Relaxed structures: Ni2GeSi

A uniaxial stress strained Ni2GeSi along [100]. Positive strain is tensile. Indices refer to the conventional cell of the ordered crystal (Pmm2). On the tetragonal axes of the simpler crystal in which Si and Ge aren't told apart, [100] is of the type <100>. The atoms and the rest of the lattice relaxed, so that the only stress is the imposed one.

Ni2GeSi (Pmm2), +0.8% uniaxial strain along [100], relaxed in PBE (VASP):
{"group": "Pmm2", "cell": {"a": 3.164, "b": 3.311, "c": 4.8}, "sites": [["Ge", "1d", 0.5, 0.5, 0.1599], ["Ni", "1a", 0, 0, 0.3467], ["Ni", "1d", 0.5, 0.5, 0.6602], ["Si", "1a", 0, 0, 0.8332]]}

Ni2GeSi (Pmm2), +1.6% uniaxial strain along [100], relaxed in PBE (VASP):
{"group": "Pmm2", "cell": {"a": 3.141, "b": 3.337, "c": 4.8}, "sites": [["Ge", "1d", 0.5, 0.5, 0.16], ["Ni", "1a", 0, 0, 0.3465], ["Ni", "1d", 0.5, 0.5, 0.6604], ["Si", "1a", 0, 0, 0.8331]]}

Ni2GeSi (Pmm2), +2.4% uniaxial strain along [100], relaxed in PBE (VASP):
{"group": "Pmm2", "cell": {"a": 3.116, "b": 3.363, "c": 4.803}, "sites": [["Ge", "1d", 0.5, 0.5, 0.1602], ["Ni", "1a", 0, 0, 0.3463], ["Ni", "1d", 0.5, 0.5, 0.6606], ["Si", "1a", 0, 0, 0.8329]]}

Ni2GeSi (Pmm2), +2.4% uniaxial strain along [100], other dimensions held, relaxed in PBE (VASP):
{"group": "Pmm2", "cell": {"a": 3.185, "b": 3.363, "c": 4.803}, "sites": [["Ge", "1d", 0.5, 0.5, 0.1606], ["Ni", "1a", 0, 0, 0.3457], ["Ni", "1d", 0.5, 0.5, 0.6609], ["Si", "1a", 0, 0, 0.8328]]}
